Relaxed structures: PtAg

Hydrostatic pressure was applied to PtAg. The atoms and the lattice relaxed at each pressure.

PtAg (R-3m), at 2.5 GPa, relaxed in r2SCAN (VASP):
{"group": "R-3m", "cell": {"a": 2.786, "c": 28.273}, "sites": [["Ag", "6c", 0, 0, 0.3756], ["Pt", "6c", 0, 0, 0.1253]]}

PtAg (R-3m), at 2.5 GPa, relaxed in PBEsol (VASP):
{"group": "R-3m", "cell": {"a": 2.766, "c": 27.917}, "sites": [["Ag", "6c", 0, 0, 0.3755], ["Pt", "6c", 0, 0, 0.1253]]}

PtAg (R-3m), at 5 GPa, relaxed in r2SCAN (VASP):
{"group": "R-3m", "cell": {"a": 2.776, "c": 28.128}, "sites": [["Ag", "6c", 0, 0, 0.3755], ["Pt", "6c", 0, 0, 0.1252]]}

PtAg (R-3m), at 5 GPa, relaxed in PBEsol (VASP):
{"group": "R-3m", "cell": {"a": 2.756, "c": 27.789}, "sites": [["Ag", "6c", 0, 0, 0.3754], ["Pt", "6c", 0, 0, 0.1252]]}

PtAg (R-3m), at 7.5 GPa, relaxed in r2SCAN (VASP):
{"group": "R-3m", "cell": {"a": 2.766, "c": 27.994}, "sites": [["Ag", "6c", 0, 0, 0.3753], ["Pt", "6c", 0, 0, 0.1251]]}

PtAg (R-3m), at 7.5 GPa, relaxed in PBEsol (VASP):
{"group": "R-3m", "cell": {"a": 2.747, "c": 27.671}, "sites": [["Ag", "6c", 0, 0, 0.3753], ["Pt", "6c", 0, 0, 0.1252]]}
